Relaxed structures: WMoSTe3

In WMoSTe3, one Te atom in 12 (site 1 of 3) was replaced by As, Se or Bi. All runs used one cell of 24 atoms, in which the atoms and the lattice relaxed.

As substituting for Te (site 1 of 3) in WMoSTe3 (P3m1), 1 in 12, relaxed in rev-vdW-DF2 (VASP):
{"group": "P3m1", "cell": {"a": 6.839, "c": 13.552}, "sites": [["As", "1a", 0, 0, 0.3829], ["Mo", "1c", "2/3", "1/3", 0.2597], ["Mo", "3d", 0.1619, 0.3238, 0.2598], ["S", "1c", "2/3", "1/3", 0.6239], ["S", "3d", 0.1657, 0.3315, 0.6235], ["Te", "1a", 0, 0, 0.118], ["Te", "1c", "2/3", "1/3", 0.8707], ["Te", "3d", 0.0021, 0.501, 0.3961], ["Te", "3d", 0.167, 0.3341, 0.871], ["Te", "3d", 0.5, 0.0001, 0.1234], ["W", "1a", 0, 0, 0.7315], ["W", "3d", 0.0003, 0.5002, 0.7306]]}

Se substituting for Te (site 1 of 3) in WMoSTe3 (P3m1), 1 in 12, relaxed in rev-vdW-DF2 (VASP):
{"group": "P3m1", "cell": {"a": 6.842, "c": 13.65}, "sites": [["Mo", "1c", "2/3", "1/3", 0.2584], ["Mo", "3d", 0.164, 0.3279, 0.2586], ["S", "1c", "2/3", "1/3", 0.6254], ["S", "3d", 0.1663, 0.3327, 0.6251], ["Se", "1a", 0, 0, 0.3786], ["Te", "1a", 0, 0, 0.1196], ["Te", "1c", "2/3", "1/3", 0.8708], ["Te", "3d", 0.0004, 0.5002, 0.3947], ["Te", "3d", 0.0009, 0.5005, 0.1233], ["Te", "3d", 0.1668, 0.3336, 0.8709], ["W", "1a", 0, 0, 0.7325], ["W", "3d", 0.0002, 0.5001, 0.7322]]}

Bi substituting for Te (site 1 of 3) in WMoSTe3 (P3m1), 1 in 12, spin-polarized, relaxed in rev-vdW-DF2 (VASP):
{"group": "P3m1", "cell": {"a": 6.848, "c": 13.743}, "sites": [["Bi", "1a", 0, 0, 0.4084], ["Mo", "1c", "2/3", "1/3", 0.2554], ["Mo", "3d", 0.1646, 0.3292, 0.254], ["S", "1c", "2/3", "1/3", 0.6269], ["S", "3d", 0.1667, 0.3334, 0.6273], ["Te", "1a", 0, 0, 0.1187], ["Te", "1c", "2/3", "1/3", 0.871], ["Te", "3d", 0.0008, 0.5004, 0.1199], ["Te", "3d", 0.1667, 0.3334, 0.8709], ["Te", "3d", 0.5, 0.0001, 0.3904], ["W", "1a", 0, 0, 0.7332], ["W", "3d", 0.5001, 0.0003, 0.733]]}
